Relaxed structures: HfZrS2Se2

In HfZrS2Se2, one Se atom in 16 (site 4 of 4) was replaced by Sb, Te or I. All runs used one cell of 48 atoms, in which the atoms and the lattice relaxed.

HfZrS2Se2 (P3m1), relaxed in r2SCAN+D3(BJ)-ATM:
{"group": "P3m1", "cell": {"a": 3.717, "c": 24.266}, "sites": [["Hf", "1a", 0, 0, 0.5029], ["Hf", "1a", 0, 0, 0.7531], ["S", "1b", "1/3", "2/3", 0.0607], ["S", "1b", "1/3", "2/3", 0.3105], ["S", "1b", "1/3", "2/3", 0.5594], ["S", "1b", "1/3", "2/3", 0.8096], ["Se", "1c", "2/3", "1/3", 0.1863], ["Se", "1c", "2/3", "1/3", 0.4372], ["Se", "1c", "2/3", "1/3", 0.6874], ["Se", "1c", "2/3", "1/3", 0.9365], ["Zr", "1a", 0, 0, 0.0033], ["Zr", "1a", 0, 0, 0.2531]]}

Sb substituting for Se (site 4 of 4) in HfZrS2Se2 (P3m1), 1 in 16, spin-polarized, relaxed in r2SCAN+D3(BJ):
{"group": "P3m1", "cell": {"a": 7.412, "c": 24.284}, "sites": [["Hf", "1c", "2/3", "1/3", 0.5043], ["Hf", "1c", "2/3", "1/3", 0.7525], ["Hf", "3d", 0.1667, 0.3333, 0.5042], ["Hf", "3d", 0.1667, 0.3333, 0.7525], ["S", "1b", "1/3", "2/3", 0.0585], ["S", "1b", "1/3", "2/3", 0.3147], ["S", "1b", "1/3", "2/3", 0.5608], ["S", "1b", "1/3", "2/3", 0.8092], ["S", "3d", 0.3317, 0.1659, 0.0585], ["S", "3d", 0.3333, 0.1666, 0.5609], ["S", "3d", 0.3333, 0.1667, 0.8091], ["S", "3d", 0.3357, 0.1678, 0.3132], ["Sb", "1a", 0, 0, 0.174], ["Se", "1a", 0, 0, 0.4384], ["Se", "1a", 0, 0, 0.6867], ["Se", "1a", 0, 0, 0.9338], ["Se", "3d", 0, 0.5, 0.6867], ["Se", "3d", 0.0009, 0.5005, 0.1878], ["Se", "3d", 0.5001, 0.0002, 0.4385], ["Se", "3d", 0.5007, 0.0014, 0.934], ["Zr", "1c", "2/3", "1/3", 0.0022], ["Zr", "1c", "2/3", "1/3", 0.2536], ["Zr", "3d", 0.1671, 0.3341, 0.0003], ["Zr", "3d", 0.1678, 0.3356, 0.2581]]}

Sb substituting for Se (site 4 of 4) in HfZrS2Se2 (P3m1), 1 in 16, spin-polarized, relaxed in rVV10:
{"group": "P3m1", "cell": {"a": 7.489, "c": 24.274}, "sites": [["Hf", "1c", "2/3", "1/3", 0.5048], ["Hf", "1c", "2/3", "1/3", 0.7525], ["Hf", "3d", 0.1667, 0.3333, 0.5047], ["Hf", "3d", 0.1667, 0.3333, 0.7526], ["S", "1b", "1/3", "2/3", 0.0589], ["S", "1b", "1/3", "2/3", 0.316], ["S", "1b", "1/3", "2/3", 0.562], ["S", "1b", "1/3", "2/3", 0.8099], ["S", "3d", 0.3311, 0.1656, 0.0591], ["S", "3d", 0.3332, 0.1666, 0.562], ["S", "3d", 0.3333, 0.1667, 0.8099], ["S", "3d", 0.3359, 0.1679, 0.3142], ["Sb", "1a", 0, 0, 0.1731], ["Se", "1a", 0, 0, 0.4374], ["Se", "1a", 0, 0, 0.6853], ["Se", "1a", 0, 0, 0.9323], ["Se", "3d", 0, 0.5, 0.6853], ["Se", "3d", 0.0013, 0.5007, 0.1869], ["Se", "3d", 0.5001, 0.0003, 0.4374], ["Se", "3d", 0.501, 0.0021, 0.9326], ["Zr", "1c", "2/3", "1/3", 0.0027], ["Zr", "1c", "2/3", "1/3", 0.254], ["Zr", "3d", 0.1673, 0.3345, 0.0001], ["Zr", "3d", 0.1678, 0.3356, 0.2589]]}

Sb substituting for Se (site 4 of 4) in HfZrS2Se2 (P3m1), 1 in 16, spin-polarized, relaxed in r2SCAN+D3(BJ)-ATM:
{"group": "P3m1", "cell": {"a": 7.422, "c": 24.479}, "sites": [["Hf", "1c", "2/3", "1/3", 0.5043], ["Hf", "1c", "2/3", "1/3", 0.7524], ["Hf", "3d", 0.1667, 0.3333, 0.5042], ["Hf", "3d", 0.1667, 0.3333, 0.7524], ["S", "1b", "1/3", "2/3", 0.0578], ["S", "1b", "1/3", "2/3", 0.3143], ["S", "1b", "1/3", "2/3", 0.5604], ["S", "1b", "1/3", "2/3", 0.8086], ["S", "3d", 0.332, 0.166, 0.0579], ["S", "3d", 0.3333, 0.1666, 0.5604], ["S", "3d", 0.3333, 0.1667, 0.8086], ["S", "3d", 0.3356, 0.1678, 0.3128], ["Sb", "1a", 0, 0, 0.1747], ["Se", "1a", 0, 0, 0.439], ["Se", "1a", 0, 0, 0.6872], ["Se", "1a", 0, 0, 0.9342], ["Se", "3d", 0, 0.5, 0.6872], ["Se", "3d", 0.0009, 0.5005, 0.1885], ["Se", "3d", 0.5001, 0.0001, 0.439], ["Se", "3d", 0.5006, 0.0012, 0.9344], ["Zr", "1c", "2/3", "1/3", 0.0018], ["Zr", "1c", "2/3", "1/3", 0.2537], ["Zr", "3d", 0.167, 0.334, 0.0003], ["Zr", "3d", 0.1678, 0.3355, 0.2582]]}

Te substituting for Se (site 4 of 4) in HfZrS2Se2 (P3m1), 1 in 16, relaxed in r2SCAN+D3(BJ):
{"group": "P3m1", "cell": {"a": 7.438, "c": 24.235}, "sites": [["Hf", "1c", "2/3", "1/3", 0.5039], ["Hf", "1c", "2/3", "1/3", 0.7524], ["Hf", "3d", 0.1666, 0.3333, 0.5039], ["Hf", "3d", 0.1667, 0.3333, 0.7524], ["S", "1b", "1/3", "2/3", 0.0587], ["S", "1b", "1/3", "2/3", 0.314], ["S", "1b", "1/3", "2/3", 0.5605], ["S", "1b", "1/3", "2/3", 0.8089], ["S", "3d", 0.332, 0.166, 0.3131], ["S", "3d", 0.3333, 0.1667, 0.8089], ["S", "3d", 0.3334, 0.1667, 0.5605], ["S", "3d", 0.3339, 0.1669, 0.0582], ["Se", "1a", 0, 0, 0.4383], ["Se", "1a", 0, 0, 0.6867], ["Se", "1a", 0, 0, 0.9343], ["Se", "3d", 0.0002, 0.5001, 0.9341], ["Se", "3d", 0.5, 0, 0.6867], ["Se", "3d", 0.5, 0, 0.4383], ["Se", "3d", 0.5003, 0.0007, 0.1891], ["Te", "1a", 0, 0, 0.1779], ["Zr", "1c", "2/3", "1/3", 0.0009], ["Zr", "1c", "2/3", "1/3", 0.2555], ["Zr", "3d", 0.1669, 0.3337, 0.0009], ["Zr", "3d", 0.1683, 0.3366, 0.2567]]}

Te substituting for Se (site 4 of 4) in HfZrS2Se2 (P3m1), 1 in 16, relaxed in rVV10:
{"group": "P3m1", "cell": {"a": 7.514, "c": 24.196}, "sites": [["Hf", "1c", "2/3", "1/3", 0.5044], ["Hf", "1c", "2/3", "1/3", 0.7526], ["Hf", "3d", 0.1666, 0.3333, 0.5043], ["Hf", "3d", 0.1667, 0.3333, 0.7526], ["S", "1b", "1/3", "2/3", 0.0596], ["S", "1b", "1/3", "2/3", 0.3149], ["S", "1b", "1/3", "2/3", 0.5616], ["S", "1b", "1/3", "2/3", 0.8098], ["S", "3d", 0.3319, 0.166, 0.314], ["S", "3d", 0.3333, 0.1666, 0.8098], ["S", "3d", 0.3334, 0.1667, 0.5616], ["S", "3d", 0.3337, 0.1669, 0.0591], ["Se", "1a", 0, 0, 0.4371], ["Se", "1a", 0, 0, 0.6853], ["Se", "1a", 0, 0, 0.933], ["Se", "3d", 0, 0.5, 0.9328], ["Se", "3d", 0.5, 0, 0.6853], ["Se", "3d", 0.5, 0, 0.4371], ["Se", "3d", 0.5003, 0.0007, 0.1879], ["Te", "1a", 0, 0, 0.1768], ["Zr", "1c", "2/3", "1/3", 0.0014], ["Zr", "1c", "2/3", "1/3", 0.2556], ["Zr", "3d", 0.167, 0.334, 0.0011], ["Zr", "3d", 0.1683, 0.3365, 0.2571]]}

Te substituting for Se (site 4 of 4) in HfZrS2Se2 (P3m1), 1 in 16, relaxed in r2SCAN+D3(BJ)-ATM:
{"group": "P3m1", "cell": {"a": 7.447, "c": 24.408}, "sites": [["Hf", "1c", "2/3", "1/3", 0.5039], ["Hf", "1c", "2/3", "1/3", 0.7524], ["Hf", "3d", 0.1666, 0.3333, 0.5039], ["Hf", "3d", 0.1667, 0.3333, 0.7524], ["S", "1b", "1/3", "2/3", 0.0582], ["S", "1b", "1/3", "2/3", 0.3135], ["S", "1b", "1/3", "2/3", 0.56], ["S", "1b", "1/3", "2/3", 0.8085], ["S", "3d", 0.3319, 0.166, 0.3126], ["S", "3d", 0.3333, 0.1667, 0.8085], ["S", "3d", 0.3334, 0.1667, 0.56], ["S", "3d", 0.3338, 0.1669, 0.0578], ["Se", "1a", 0, 0, 0.4387], ["Se", "1a", 0, 0, 0.6872], ["Se", "1a", 0, 0, 0.9347], ["Se", "3d", 0.0002, 0.5001, 0.9345], ["Se", "3d", 0.5, 0, 0.4387], ["Se", "3d", 0.5, 0, 0.6872], ["Se", "3d", 0.5004, 0.0007, 0.1896], ["Te", "1a", 0, 0, 0.1783], ["Zr", "1c", "2/3", "1/3", 0.0009], ["Zr", "1c", "2/3", "1/3", 0.2555], ["Zr", "3d", 0.1669, 0.3337, 0.0009], ["Zr", "3d", 0.1683, 0.3366, 0.2567]]}

I substituting for Se (site 4 of 4) in HfZrS2Se2 (P3m1), 1 in 16, spin-polarized, relaxed in r2SCAN+D3(BJ):
{"group": "P3m1", "cell": {"a": 7.422, "c": 24.307}, "sites": [["Hf", "1c", "2/3", "1/3", 0.5044], ["Hf", "1c", "2/3", "1/3", 0.7521], ["Hf", "3d", 0.1666, 0.3332, 0.5043], ["Hf", "3d", 0.1667, 0.3333, 0.7521], ["I", "1a", 0, 0, 0.1766], ["S", "1b", "1/3", "2/3", 0.0581], ["S", "1b", "1/3", "2/3", 0.317], ["S", "1b", "1/3", "2/3", 0.5608], ["S", "1b", "1/3", "2/3", 0.8087], ["S", "3d", 0.3299, 0.1649, 0.3134], ["S", "3d", 0.3333, 0.1667, 0.5608], ["S", "3d", 0.3333, 0.1667, 0.8087], ["S", "3d", 0.3346, 0.1673, 0.0578], ["Se", "1a", 0, 0, 0.4386], ["Se", "1a", 0, 0, 0.6865], ["Se", "1a", 0, 0, 0.9337], ["Se", "3d", 0, 0.5, 0.6865], ["Se", "3d", 0.0006, 0.5003, 0.9333], ["Se", "3d", 0.0018, 0.5009, 0.1894], ["Se", "3d", 0.5001, 0.0002, 0.4386], ["Zr", "1c", "2/3", "1/3", 0.2564], ["Zr", "1c", "2/3", "1/3", 0.9995], ["Zr", "3d", 0.1669, 0.3338, 0.0001], ["Zr", "3d", 0.172, 0.344, 0.2576]]}

I substituting for Se (site 4 of 4) in HfZrS2Se2 (P3m1), 1 in 16, spin-polarized, relaxed in rVV10:
{"group": "P3m1", "cell": {"a": 7.499, "c": 24.264}, "sites": [["Hf", "1c", "2/3", "1/3", 0.5048], ["Hf", "1c", "2/3", "1/3", 0.7524], ["Hf", "3d", 0.1666, 0.3332, 0.5046], ["Hf", "3d", 0.1667, 0.3333, 0.7524], ["I", "1a", 0, 0, 0.1756], ["S", "1b", "1/3", "2/3", 0.0592], ["S", "1b", "1/3", "2/3", 0.3179], ["S", "1b", "1/3", "2/3", 0.5618], ["S", "1b", "1/3", "2/3", 0.8096], ["S", "3d", 0.3299, 0.1649, 0.3141], ["S", "3d", 0.3333, 0.1666, 0.5619], ["S", "3d", 0.3333, 0.1667, 0.8096], ["S", "3d", 0.3349, 0.1675, 0.0587], ["Se", "1a", 0, 0, 0.4374], ["Se", "1a", 0, 0, 0.6852], ["Se", "1a", 0, 0, 0.9326], ["Se", "3d", 0.0007, 0.5004, 0.9322], ["Se", "3d", 0.0019, 0.5009, 0.188], ["Se", "3d", 0.5, 0, 0.6852], ["Se", "3d", 0.5002, 0.0004, 0.4374], ["Zr", "1c", "2/3", "1/3", 0.2564], ["Zr", "1c", "2/3", "1/3", 0.9998], ["Zr", "3d", 0.1669, 0.3338, 0.0006], ["Zr", "3d", 0.1721, 0.3443, 0.2578]]}

I substituting for Se (site 4 of 4) in HfZrS2Se2 (P3m1), 1 in 16, spin-polarized, relaxed in r2SCAN+D3(BJ)-ATM:
{"group": "P3m1", "cell": {"a": 7.431, "c": 24.482}, "sites": [["Hf", "1c", "2/3", "1/3", 0.5043], ["Hf", "1c", "2/3", "1/3", 0.7522], ["Hf", "3d", 0.1666, 0.3332, 0.5042], ["Hf", "3d", 0.1667, 0.3333, 0.7522], ["I", "1a", 0, 0, 0.177], ["S", "1b", "1/3", "2/3", 0.0576], ["S", "1b", "1/3", "2/3", 0.3166], ["S", "1b", "1/3", "2/3", 0.5603], ["S", "1b", "1/3", "2/3", 0.8082], ["S", "3d", 0.3298, 0.1649, 0.3129], ["S", "3d", 0.3333, 0.1667, 0.5603], ["S", "3d", 0.3333, 0.1667, 0.8082], ["S", "3d", 0.3345, 0.1672, 0.0573], ["Se", "1a", 0, 0, 0.4391], ["Se", "1a", 0, 0, 0.687], ["Se", "1a", 0, 0, 0.9341], ["Se", "3d", 0.0005, 0.5002, 0.9338], ["Se", "3d", 0.0018, 0.5009, 0.1899], ["Se", "3d", 0.5, 0, 0.687], ["Se", "3d", 0.5001, 0.0002, 0.4391], ["Zr", "1c", "2/3", "1/3", 0.2564], ["Zr", "1c", "2/3", "1/3", 0.9996], ["Zr", "3d", 0.1669, 0.3337, 0.0001], ["Zr", "3d", 0.172, 0.344, 0.2576]]}
